Relaxed structures: PtTe5

In PtTe5, a fraction x of the Pt atoms was replaced by Ni. Every composition used one cell of 12 atoms with 2 of these sites, and the atoms and the lattice relaxed.

PtTe5 (P2/m), relaxed in PBEsol:
{"group": "P2/m", "cell": {"a": 5.09, "b": 4.11, "c": 8.103, "beta": 90.97}, "sites": [["Pt", "1a", 0, 0, 0], ["Te", "1f", 0, 0.5, 0.5], ["Te", "2m", 0.2733, 0, 0.2862], ["Te", "2n", 0.2901, 0.5, 0.8789]]}

NiPtTe10 (C2/m), relaxed in PBEsol:
{"group": "C2/m", "cell": {"a": 10.186, "b": 8.063, "c": 9.446, "beta": 121.44}, "sites": [["Ni", "2a", 0, 0, 0], ["Pt", "2b", 0, 0.5, 0], ["Te", "4f", 0.25, 0.25, 0.5], ["Te", "4i", 0.0034, 0, 0.2721], ["Te", "4i", 0.0047, 0.5, 0.2862], ["Te", "8j", 0.2017, 0.243, 0.1183]]}

NiTe5 (P2/m), relaxed in r2SCAN:
{"group": "P2/m", "cell": {"a": 5.18, "b": 4.01, "c": 8.344, "beta": 90.25}, "sites": [["Ni", "1a", 0, 0, 0], ["Te", "1f", 0, 0.5, 0.5], ["Te", "2m", 0.2413, 0, 0.7277], ["Te", "2n", 0.2848, 0.5, 0.1046]]}

NiTe5 (P2/m), relaxed in PBEsol:
{"group": "P2/m", "cell": {"a": 5.075, "b": 3.956, "c": 8.041, "beta": 91.12}, "sites": [["Ni", "1a", 0, 0, 0], ["Te", "1f", 0, 0.5, 0.5], ["Te", "2m", 0.2676, 0, 0.2718], ["Te", "2n", 0.2799, 0.5, 0.885]]}
